Hexagonal Sm3MnAlS7 from first principles

The starting structure is Materials Project mp-867965.

VASP relaxed the atoms and the lattice in PBE, with PBE PAW potentials (Al, S, Mn_pv, Sm_3), a 520 eV cutoff, Gaussian smearing of 0.05 eV and 3×3×4 k-points along the computed cell's own vectors. The spins are collinear and spin–orbit coupling is left out, so no moment has an orbital part. An atom's moment is the part within a sphere round it, so the atoms' moments needn't add up to the cell's. In a test, such moments on V to Ni lay typically 0.2 to 0.4 μB from measured ordered moments. In a test, a search of spin orders like the one below ended with antiparallel spins for three in four known antiferromagnets, and with parallel ones for seven in eight ferromagnets.

Computing times, on virtual CPUs of a shared Intel Xeon server
Method | k-points | Work | Runs | Total CPU time
PBE (VASP) | 3×3×4 | 1 cell of 24 atoms, relaxed | 6 | 2 h
A total includes any relaxation, mostly from another method's geometry, and further runs for band edges, spin states, other properties or references, whose cells and meshes can differ.

The 4f electrons of Sm are frozen in the core, as in Sm³⁺, so no computed moment includes theirs. By Hund's rules the free ion has 0.71 μB, from spin and orbit together, and a crystal's field can lower that. The PBE formation energy is against the pure elements, each relaxed by the same method. It includes the fitted corrections of Wang et al. (2021) that the Materials Project uses: −0.503 eV for each S. In a test on known compounds, such values lay typically 0.05 eV per atom from measured enthalpies, and over 0.18 in one case of ten. It doesn't show whether the crystal is stable against other compounds.

The crystal is hexagonal (P63). Its 24-atom cell in JSON:
{"lattice_angstrom": [[9.8736, 0.0, 0.0], [-4.9368, 8.5508, 0.0], [0.0, 0.0, 6.1489]], "species": ["Al", "Al", "S", "S", "S", "S", "S", "S", "S", "S", "S", "S", "S", "S", "S", "S", "Mn", "Mn", "Sm", "Sm", "Sm", "Sm", "Sm", "Sm"], "fractional": [[0.6667, 0.3333, 0.1563], [0.3333, 0.6667, 0.6563], [0.6667, 0.3333, 0.5204], [0.3333, 0.6667, 0.0204], [0.2382, 0.1404, 0.3088], [0.7618, 0.8596, 0.8088], [0.8596, 0.0978, 0.3088], [0.9022, 0.7618, 0.3088], [0.0978, 0.2382, 0.8088], [0.1404, 0.9022, 0.8088], [0.5196, 0.0947, 0.0052], [0.4804, 0.9053, 0.5052], [0.9053, 0.425, 0.0052], [0.575, 0.4804, 0.0052], [0.425, 0.5196, 0.5052], [0.0947, 0.575, 0.5052], [0.0, 0.0, 0.54], [0.0, 0.0, 0.04], [0.3774, 0.2283, 0.7351], [0.6226, 0.7717, 0.2351], [0.7717, 0.1491, 0.7351], [0.8509, 0.6226, 0.7351], [0.1491, 0.3774, 0.2351], [0.2283, 0.8509, 0.2351]]}

Spin moments in μB, without the 4f electrons of Sm, in the same order of atoms:
PBE: 0.00 0.00 0.00 0.00 0.01 −0.01 0.01 0.01 −0.01 −0.01 0.00 0.00 0.00 0.00 0.00 0.00 4.07 −4.07 −0.01 0.01 −0.01 −0.01 0.01 0.01

Net spin moment of the 24-atom cell, without the 4f electrons of Sm: PBE gives 0.00 μB
Formation energy: PBE gives −1.929 eV/atom
Volume: PBE gives 21.63 Å³ per atom

In PBE the state given has antiparallel spins that cancel, and a gap at the computed k-points. Its spins started with sizes of 5 μB on Mn. The crystal was first relaxed from a start with parallel spins, and one other pattern of signs was then tried at that geometry. That lay 140 meV per atom of Mn below the first state, so it was relaxed in its turn and is the one given. The first had parallel spins, with a net moment of 10.00 μB for this cell. An order that wasn't tried may lie lower. The relaxation kept the symmetry of the atoms and their starting spins. Any distortions of under 0.02 Å were then averaged out.